Crystal record: PTeSe (C2/m)

This crystal was built from SbTeSe (C2/m) by replacing Sb by P.

How was it computed?
VASP relaxed the cell in r2SCAN, with PBE PAW potentials (P, Se, Te), a 450 eV cutoff, Gaussian smearing of 0.1 eV. That geometry also served for PBEsol+D3(BJ) (GPAW). A copy was also relaxed with PBEsol (VASP) and the machine-learned potential PET-OMAD-S.

Computing times, on virtual CPUs of a shared Intel Xeon server
Method | k-points | One run
r2SCAN (VASP) | 9×6×9 | not given
r2SCAN (GPAW) | 9×6×9 | 4.9 min on 8 CPUs
PBEsol (VASP) | 9×6×9 | not given
PBEsol+D3(BJ) (GPAW) | 9×6×9 | 6.4 min on 2 CPUs
rSCAN (VASP) | 9×6×9 | not given
HSE06 (VASP) | 8×6×8 | not given
PET-OMAD-S | n/a | under 1 s on 1 CPU
One run is the wall time to compute the 6-atom cell from scratch, at fixed geometry with those k-points, plus any analysis of its bands, orbitals and charges, which differs between methods. HSE06 (VASP) takes its exact exchange from every second k-point along each axis.

A machine-learned potential finds that this structure, once disturbed, distorts and gains at least 45 meV per atom. The formation energy's elemental references include orthorhombic P. The density of states is a broadened average over interpolated bands, and can be 20% or more from the value at the Fermi level itself.

Where are the atoms?
data_PTeSe
_symmetry_space_group_name_H-M 'C2/m'
_symmetry_Int_Tables_number 12
_cell_length_a 13.694
_cell_length_b 3.862
_cell_length_c 6.498
_cell_angle_alpha 90
_cell_angle_beta 113.39
_cell_angle_gamma 90
loop_
_atom_site_label
_atom_site_fract_x
_atom_site_fract_y
_atom_site_fract_z
Se1 0.141 0 0.4949
P1 0.224 0 0.2589
Te1 0.4045 0 0.03

What does the calculation predict?
Formation energy (eV/atom): r2SCAN gives 0.114, PBEsol gives 0.056, PET-OMAD-S gives 0.045
Volume per atom (Å³): r2SCAN gives 26.29, PBEsol gives 23.15, PET-OMAD-S gives 23.20
Density of states at E_F (states/eV per atom): r2SCAN gives 0.08, PBEsol gives 0.35, PBEsol+D3(BJ) gives 0.14
Highest phonon at Γ (cm⁻¹): PBEsol gives 341, PET-OMAD-S gives 338

It has no band gap in r2SCAN, and the states at the Fermi level are mainly Te p and Se p. MS-B86bl in the program VASP has no result, as its relaxation didn't settle in 14 steps.

What is known of its stability?
At 0 K, PBEsol finds almost no stiffness against one strain. In r2SCAN it is unstable against its elements.